Relaxed structures: Ta3VW4

In Ta3VW4, every V atom was replaced by Ti, Nb or Mo. Each began in the structure of Ta3VW4, and the atoms and the lattice relaxed within its symmetry.

Ta3VW4 (P4/mmm), relaxed in vdW-DF3-opt1 (Quantum ESPRESSO):
{"group": "P4/mmm", "cell": {"a": 3.18, "c": 12.679}, "sites": [["Ta", "1a", 0, 0, 0], ["Ta", "2g", 0, 0, 0.2548], ["V", "1b", 0, 0, 0.5], ["W", "2h", 0.5, 0.5, 0.1279], ["W", "2h", 0.5, 0.5, 0.3832]]}

Ta3VW4 (P4/mmm), relaxed in LDA (VASP):
{"group": "P4/mmm", "cell": {"a": 3.158, "c": 12.598}, "sites": [["Ta", "1a", 0, 0, 0], ["Ta", "2g", 0, 0, 0.2549], ["V", "1b", 0, 0, 0.5], ["W", "2h", 0.5, 0.5, 0.128], ["W", "2h", 0.5, 0.5, 0.3833]]}

Ta3VW4 (P4/mmm), relaxed in LAK (VASP):
{"group": "P4/mmm", "cell": {"a": 3.228, "c": 12.887}, "sites": [["Ta", "1a", 0, 0, 0], ["Ta", "2g", 0, 0, 0.255], ["V", "1b", 0, 0, 0.5], ["W", "2h", 0.5, 0.5, 0.1282], ["W", "2h", 0.5, 0.5, 0.384]]}

Ta3VW4 (P4/mmm), relaxed in HSE06 (our DFT code):
{"group": "P4/mmm", "cell": {"a": 3.188, "c": 12.739}, "sites": [["Ta", "1a", 0, 0, 0], ["Ta", "2g", 0, 0, 0.2546], ["V", "1b", 0, 0, 0.5], ["W", "2h", 0.5, 0.5, 0.1281], ["W", "2h", 0.5, 0.5, 0.3841]]}

Ta3TiW4 (P4/mmm), relaxed in PBEsol (our DFT code):
{"group": "P4/mmm", "cell": {"a": 3.196, "c": 12.751}, "sites": [["Ta", "1a", 0, 0, 0], ["Ta", "2g", 0, 0, 0.2527], ["Ti", "1b", 0, 0, 0.5], ["W", "2h", 0.5, 0.5, 0.1263], ["W", "2h", 0.5, 0.5, 0.3778]]}

Ta3TiW4 (P4/mmm), relaxed in vdW-DF3-opt1 (Quantum ESPRESSO):
{"group": "P4/mmm", "cell": {"a": 3.201, "c": 12.76}, "sites": [["Ta", "1a", 0, 0, 0], ["Ta", "2g", 0, 0, 0.2528], ["Ti", "1b", 0, 0, 0.5], ["W", "2h", 0.5, 0.5, 0.1263], ["W", "2h", 0.5, 0.5, 0.378]]}

Ta3TiW4 (P4/mmm), relaxed in LDA (VASP):
{"group": "P4/mmm", "cell": {"a": 3.178, "c": 12.671}, "sites": [["Ta", "1a", 0, 0, 0], ["Ta", "2g", 0, 0, 0.253], ["Ti", "1b", 0, 0, 0.5], ["W", "2h", 0.5, 0.5, 0.1264], ["W", "2h", 0.5, 0.5, 0.3784]]}

Ta3TiW4 (P4/mmm), relaxed in LAK (VASP):
{"group": "P4/mmm", "cell": {"a": 3.261, "c": 12.907}, "sites": [["Ta", "1a", 0, 0, 0], ["Ta", "2g", 0, 0, 0.253], ["Ti", "1b", 0, 0, 0.5], ["W", "2h", 0.5, 0.5, 0.1263], ["W", "2h", 0.5, 0.5, 0.3776]]}

Ta3TiW4 (P4/mmm), relaxed in HSE06 (our DFT code):
{"group": "P4/mmm", "cell": {"a": 3.214, "c": 12.807}, "sites": [["Ta", "1a", 0, 0, 0], ["Ta", "2g", 0, 0, 0.2527], ["Ti", "1b", 0, 0, 0.5], ["W", "2h", 0.5, 0.5, 0.1262], ["W", "2h", 0.5, 0.5, 0.3773]]}

Ta3NbW4 (P4/mmm), relaxed in PBEsol (our DFT code):
{"group": "P4/mmm", "cell": {"a": 3.209, "c": 12.819}, "sites": [["Nb", "1b", 0, 0, 0.5], ["Ta", "1a", 0, 0, 0], ["Ta", "2g", 0, 0, 0.2499], ["W", "2h", 0.5, 0.5, 0.125], ["W", "2h", 0.5, 0.5, 0.3753]]}

Ta3NbW4 (P4/mmm), relaxed in vdW-DF3-opt1 (Quantum ESPRESSO):
{"group": "P4/mmm", "cell": {"a": 3.213, "c": 12.846}, "sites": [["Nb", "1b", 0, 0, 0.5], ["Ta", "1a", 0, 0, 0], ["Ta", "2g", 0, 0, 0.2499], ["W", "2h", 0.5, 0.5, 0.125], ["W", "2h", 0.5, 0.5, 0.3752]]}

Ta3NbW4 (P4/mmm), relaxed in LDA (VASP):
{"group": "P4/mmm", "cell": {"a": 3.191, "c": 12.771}, "sites": [["Nb", "1b", 0, 0, 0.5], ["Ta", "1a", 0, 0, 0], ["Ta", "2g", 0, 0, 0.25], ["W", "2h", 0.5, 0.5, 0.1251], ["W", "2h", 0.5, 0.5, 0.3754]]}

Ta3NbW4 (P4/mmm), relaxed in LAK (VASP):
{"group": "P4/mmm", "cell": {"a": 3.265, "c": 13.065}, "sites": [["Nb", "1b", 0, 0, 0.5], ["Ta", "1a", 0, 0, 0], ["Ta", "2g", 0, 0, 0.2493], ["W", "2h", 0.5, 0.5, 0.1248], ["W", "2h", 0.5, 0.5, 0.3746]]}

Ta3NbW4 (P4/mmm), relaxed in HSE06 (our DFT code):
{"group": "P4/mmm", "cell": {"a": 3.227, "c": 12.87}, "sites": [["Nb", "1b", 0, 0, 0.5], ["Ta", "1a", 0, 0, 0], ["Ta", "2g", 0, 0, 0.2499], ["W", "2h", 0.5, 0.5, 0.1251], ["W", "2h", 0.5, 0.5, 0.3756]]}

Ta3MoW4 (P4/mmm), relaxed in vdW-DF3-opt1 (Quantum ESPRESSO):
{"group": "P4/mmm", "cell": {"a": 3.192, "c": 12.822}, "sites": [["Mo", "1b", 0, 0, 0.5], ["Ta", "1a", 0, 0, 0], ["Ta", "2g", 0, 0, 0.2516], ["W", "2h", 0.5, 0.5, 0.1267], ["W", "2h", 0.5, 0.5, 0.3792]]}

Ta3MoW4 (P4/mmm), relaxed in LDA (VASP):
{"group": "P4/mmm", "cell": {"a": 3.172, "c": 12.737}, "sites": [["Mo", "1b", 0, 0, 0.5], ["Ta", "1a", 0, 0, 0], ["Ta", "2g", 0, 0, 0.2517], ["W", "2h", 0.5, 0.5, 0.1267], ["W", "2h", 0.5, 0.5, 0.3792]]}

Ta3MoW4 (P4/mmm), relaxed in LAK (VASP):
{"group": "P4/mmm", "cell": {"a": 3.24, "c": 13.01}, "sites": [["Mo", "1b", 0, 0, 0.5], ["Ta", "1a", 0, 0, 0], ["Ta", "2g", 0, 0, 0.2514], ["W", "2h", 0.5, 0.5, 0.1268], ["W", "2h", 0.5, 0.5, 0.3802]]}
